Relaxed structures: SnGe7

In SnGe7, every Sn atom was replaced by Si or Pb. Each began in the structure of SnGe7, and the atoms and the lattice relaxed within its symmetry.

SnGe7 (Pmm2), relaxed in PBEsol (our DFT code):
{"group": "Pmm2", "cell": {"a": 4.087, "b": 8.195, "c": 5.789}, "sites": [["Ge", "1a", 0, 0, 0.0017], ["Ge", "1c", 0.5, 0, 0.7587], ["Ge", "1d", 0.5, 0.5, 0.722], ["Ge", "2g", 0, 0.2373, 0.2584], ["Ge", "2h", 0.5, 0.2421, 0.5004], ["Sn", "1b", 0, 0.5, 0.9999]]}

SnGe7 (Pmm2), relaxed in AM05 (VASP):
{"group": "Pmm2", "cell": {"a": 4.108, "b": 8.235, "c": 5.817}, "sites": [["Ge", "1a", 0, 0, 0.0018], ["Ge", "1c", 0.5, 0, 0.7585], ["Ge", "1d", 0.5, 0.5, 0.7231], ["Ge", "2g", 0, 0.2378, 0.2582], ["Ge", "2h", 0.5, 0.2424, 0.5004], ["Sn", "1b", 0, 0.5, 0.9996]]}

SiGe7 (Pmm2), relaxed in PBEsol (our DFT code):
{"group": "Pmm2", "cell": {"a": 3.989, "b": 7.978, "c": 5.635}, "sites": [["Ge", "1a", 0, 0, 0.9999], ["Ge", "1c", 0.5, 0, 0.7473], ["Ge", "1d", 0.5, 0.5, 0.7585], ["Ge", "2g", 0, 0.2542, 0.2471], ["Ge", "2h", 0.5, 0.2524, 0.5], ["Si", "1b", 0, 0.5, 0.0001]]}

SiGe7 (Pmm2), relaxed in AM05 (VASP):
{"group": "Pmm2", "cell": {"a": 4.009, "b": 8.018, "c": 5.663}, "sites": [["Ge", "1a", 0, 0, 0.9998], ["Ge", "1c", 0.5, 0, 0.7472], ["Ge", "1d", 0.5, 0.5, 0.7588], ["Ge", "2g", 0, 0.2543, 0.247], ["Ge", "2h", 0.5, 0.2525, 0.5], ["Si", "1b", 0, 0.5, 0.0002]]}

PbGe7 (Pmm2), relaxed in PBEsol (our DFT code):
{"group": "Pmm2", "cell": {"a": 4.096, "b": 8.271, "c": 5.868}, "sites": [["Ge", "1a", 0, 0, 0.0013], ["Ge", "1c", 0.5, 0, 0.7612], ["Ge", "1d", 0.5, 0.5, 0.7095], ["Ge", "2g", 0, 0.2315, 0.2615], ["Ge", "2h", 0.5, 0.2392, 0.501], ["Pb", "1b", 0, 0.5, 0.003]]}

PbGe7 (Pmm2), relaxed in AM05 (VASP):
{"group": "Pmm2", "cell": {"a": 4.12, "b": 8.315, "c": 5.899}, "sites": [["Ge", "1a", 0, 0, 0.0015], ["Ge", "1c", 0.5, 0, 0.7611], ["Ge", "1d", 0.5, 0.5, 0.71], ["Ge", "2g", 0, 0.2317, 0.2615], ["Ge", "2h", 0.5, 0.2394, 0.5009], ["Pb", "1b", 0, 0.5, 0.0027]]}
